Relaxed structures: InSiTe3

In InSiTe3, one In atom in 6 was replaced by Li or Mg. All runs used one cell of 30 atoms, in which the atoms and the lattice relaxed.

Li substituting for In in InSiTe3 (P-31m), 1 in 6, relaxed in r2SCAN+D3(BJ) (VASP):
{"group": "R32", "cell": {"a": 12.189, "c": 21.447}, "sites": [["In", "6c", 0, 0, 0.168], ["In", "9e", 0, 0.322, 0.5], ["Li", "3b", 0, 0, 0.5], ["Si", "18f", 0.0001, 0.6686, 0.7795], ["Te", "18f", 0.1041, 0.2226, 0.7451], ["Te", "18f", 0.1084, 0.2198, 0.0784], ["Te", "18f", 0.109, 0.8908, 0.4101]]}

Li substituting for In in InSiTe3 (P-31m), 1 in 6, relaxed in rev-vdW-DF2 (VASP):
{"group": "R32", "cell": {"a": 12.259, "c": 21.182}, "sites": [["In", "6c", 0, 0, 0.1692], ["In", "9e", 0, 0.3206, 0.5], ["Li", "3b", 0, 0, 0.5], ["Si", "18f", 0.0011, 0.6693, 0.7784], ["Te", "18f", 0.1031, 0.2235, 0.7422], ["Te", "18f", 0.107, 0.8907, 0.4079], ["Te", "18f", 0.1073, 0.2186, 0.0764]]}

Mg substituting for In in InSiTe3 (P-31m), 1 in 6, relaxed in r2SCAN+D3(BJ) (VASP):
{"group": "R32", "cell": {"a": 12.202, "c": 21.656}, "sites": [["In", "6c", 0, 0, 0.1676], ["In", "9e", 0, 0.3263, 0.5], ["Mg", "3b", 0, 0, 0.5], ["Si", "18f", 0.0003, 0.6683, 0.2199], ["Te", "18f", 0.1054, 0.2217, 0.7455], ["Te", "18f", 0.1078, 0.2173, 0.4123], ["Te", "18f", 0.1084, 0.2201, 0.079]]}

Mg substituting for In in InSiTe3 (P-31m), 1 in 6, relaxed in rev-vdW-DF2 (VASP):
{"group": "R32", "cell": {"a": 12.275, "c": 21.367}, "sites": [["In", "6c", 0, 0, 0.1684], ["In", "9e", 0, 0.3259, 0.5], ["Mg", "3b", 0, 0, 0.5], ["Si", "18f", 0.0001, 0.6683, 0.779], ["Te", "18f", 0.1048, 0.222, 0.7425], ["Te", "18f", 0.1073, 0.2159, 0.4101], ["Te", "18f", 0.1075, 0.2193, 0.0768]]}
